Orthorhombic Sc3Hf3FeTe2 from first principles

Sc3Hf3FeTe2 was built from Sc3Zr3FeTe2 (Amm2; itself made from Sc6FeTe2 by substitution) by replacing Zr by Hf. Relaxed with PBE (GPAW) in place of PBE (VASP), this cell has proportions that differ by 3%, so its geometry is uncertain.

The geometry is from PBE (VASP, 450 eV cutoff) under symmetry constraints. Single-point runs followed with r2SCAN (VASP). Values from the machine-learned potential MACE-MPA-0 follow a separate relaxation.

Computing times, on virtual CPUs of a shared server
Method | k-points | One run
PBE (VASP) | 8×5×5 | 1.7 min on 6 CPUs
r2SCAN (VASP) | 8×5×5 | 3.8 min on 6 CPUs
MACE-MPA-0 | n/a | under 1 s on 1 CPU
One run is the wall time to compute the 9-atom cell from scratch, at fixed geometry with those k-points, plus any analysis of its bands, orbitals and charges, which differs between methods.

The density of states is a broadened average over interpolated bands, and can be 20% or more from the value at the Fermi level itself. The properties listed below are for a state with no moment on Fe.

Orthorhombic, Amm2 (No. 38), with a = 3.663 Å, b = 13.565 Å, c = 7.712 Å
Sc 2b (1/2, 0, 0.765), 4d (0, 0.3000, 0.301)
Fe 2a (0, 0, 0.036)
Hf 4e (1/2, 0.1197, 0.111), 2a (0, 0, 0.377)
Te 4e (1/2, 0.1640, 0.499)

At 0 K, MACE-MPA-0 finds no imaginary vibration in a supercell of 18 atoms.

Property | PBE | MACE-MPA-0 | r2SCAN
Formation energy (eV/atom) | −0.531 | −0.541 | n/a
Volume per atom (Å³) | 21.29 | 21.46 | n/a
Bulk modulus (GPa) | n/a | 76 | n/a
Density of states within 0.4 eV of E_F (states/eV per atom) | 0.89 | n/a | 0.79

It has no band gap in PBE, and the states at the Fermi level are mainly Sc d, Hf d and Fe d.